Relaxed structures: C17H15NO4

In C17H15NO4, every N atom was replaced by P or As. Each began in the structure of C17H15NO4, and the atoms and the lattice relaxed within its symmetry.

C17H15NO4 (P1), relaxed in r2SCAN+D3(BJ)-ATM:
37
Lattice="0.1526 -6.1711 -0.0213 7.5662 0.0027 0.0199 2.7967 -0.3228 7.4226" pbc="T T T"
C 0.224 -5.523 0.1
C 0.779 -4.271 0.377
C 3.271 -4.014 0.373
H 3.324 -5.072 0.644
H 6.142 -0.812 0.658
C 6.737 -6.023 0.864
C 7.807 -3.505 1.438
H 3.882 -2.506 1.382
O 3.277 -3.251 1.551
H 8.211 -2.527 1.655
C 6.251 -5.25 1.91
C 6.767 -3.994 2.207
O 4.376 -0.566 2.33
N 5.175 -5.776 2.728
H 6.346 -3.422 3.021
H 1.65 -0.927 3.181
H 2.565 -4.758 3.411
O 4.96 -5.243 3.811
C 8.746 -0.281 3.936
C 1.78 -5.144 4.046
H 4.239 -3.041 4.498
H 7.366 -1.781 4.633
C 7.717 -0.763 4.738
C 8.786 -4.329 5.035
H 4.275 -1.27 5.011
H 9.148 -3.321 5.191
C 4.366 -2.313 5.291
C 7.3 -6.118 5.683
C 7.759 -4.809 5.857
H 4.81 -4.747 6.087
H 6.371 -0.355 6.336
C 4.615 -2.688 6.541
H 3.397 -6.425 6.69
C 7.269 -3.94 6.938
C 4.748 -4.118 6.976
O 7.797 -2.866 7.193
H 4.735 -1.943 7.323

C17H15AsO4 (P1), relaxed in r2SCAN+D3(BJ)-ATM:
37
Lattice="0.1222 -5.5125 -0.242 7.7761 0.0378 -0.3038 2.5649 0.0028 8.1438" pbc="T T T"
C 7.913 -5.011 -0.344
C 3.434 -3.934 -0.082
H 3.507 -5.021 -0.037
C 0.9 -3.921 0.252
C 6.798 -5.342 0.414
H 6.081 -0.695 0.399
C 8.31 -3.083 1.04
O 3.592 -3.506 1.287
H 3.932 -2.575 1.326
C 6.437 -4.515 1.468
H 1.117 -2.245 1.598
C 7.188 -3.388 1.794
O 3.949 -0.759 2.157
As 4.822 -4.903 2.402
H 6.892 -2.759 2.624
H 1.44 -0.368 3.651
C 8.852 -5.32 3.923
O 4.67 -4.222 3.864
H 2.464 -3.724 4.171
C 9.361 -4.093 4.349
H 7.208 -1.304 4.469
C 7.614 -0.353 4.788
H 4.085 -2.418 5.047
C 8.771 -3.427 5.405
C 7.148 -5.203 5.612
H 4.125 -0.653 5.579
H 9.176 -2.493 5.769
C 4.221 -1.7 5.847
C 7.658 -3.983 6.053
H 6.18 -0.146 6.342
H 4.518 -4.131 6.56
C 4.521 -2.095 7.08
C 7.13 -3.305 7.238
C 4.614 -3.541 7.477
H 2.824 -0.143 7.487
O 7.565 -2.236 7.636
H 4.685 -1.371 7.874
